Monoclinic GaAl6SbAs6 from first principles

GaAl6SbAs6 was derived from GaAl6PAs6 (Cm; itself made from AlAs by substitution) by replacing P by Sb.

The geometry is from r2SCAN (VASP, 520 eV cutoff) under symmetry constraints. Single-point runs followed with the hybrid HSE06@PBE (GPAW) and PBEsol+SOC (GPAW). Values from PBEsol (VASP) follow a separate relaxation.

Computing times, on virtual CPUs of a shared Intel Xeon server
Method | k-points | One run
r2SCAN (VASP) | 7×7×2 | not given
PBEsol (VASP) | 7×7×2 | not given
PBEsol+SOC (GPAW) | 7×7×2 | 7.2 min on 4 CPUs
rSCAN (GPAW) | 7×7×2 | 34 min on 8 CPUs
HSE06@PBE (GPAW) | 4×4×1 | 3.6 min on 4 CPUs
One run is the wall time to compute the 14-atom cell from scratch, at fixed geometry with those k-points, plus any analysis of its bands, orbitals and charges, which differs between methods.

data_GaAl6SbAs6
_symmetry_space_group_name_H-M 'Cm'
_symmetry_Int_Tables_number 8
_cell_length_a 13.475
_cell_length_b 4.065
_cell_length_c 12.191
_cell_angle_alpha 90
_cell_angle_beta 95.73
_cell_angle_gamma 90
loop_
_atom_site_label
_atom_site_fract_x
_atom_site_fract_y
_atom_site_fract_z
Al1 0.0035 0 0.9989
Al2 0.56 0 0.2878
Al3 0.1424 0 0.5724
Al4 0.7148 0 0.8517
Al5 0.2884 0 0.1282
Al6 0.8606 0 0.442
Sb1 0.7493 0 0.2509
Ga1 0.4301 0 0.7188
As1 0.4666 0 0.1029
As2 0.0335 0 0.3968
As3 0.6064 0 0.6765
As4 0.1785 0 0.9553
As5 0.3216 0 0.5439
As6 0.8943 0 0.8239

Ga has 4 As at 2.46 to 2.48 Å.

At 0 K, the machine-learned potential PET-MAD-S 1.6 finds no imaginary vibration in a supercell of 56 atoms.

Band gap (eV): r2SCAN gives 1.42, HSE06@PBE gives 1.72, PBEsol gives 1.02, PBEsol+SOC gives 0.95
Formation energy (eV/atom): r2SCAN gives −0.537, PBEsol gives −0.358
Volume per atom (Å³): r2SCAN gives 23.73, PBEsol gives 23.74

In r2SCAN the conduction edge is mainly Al p and As s.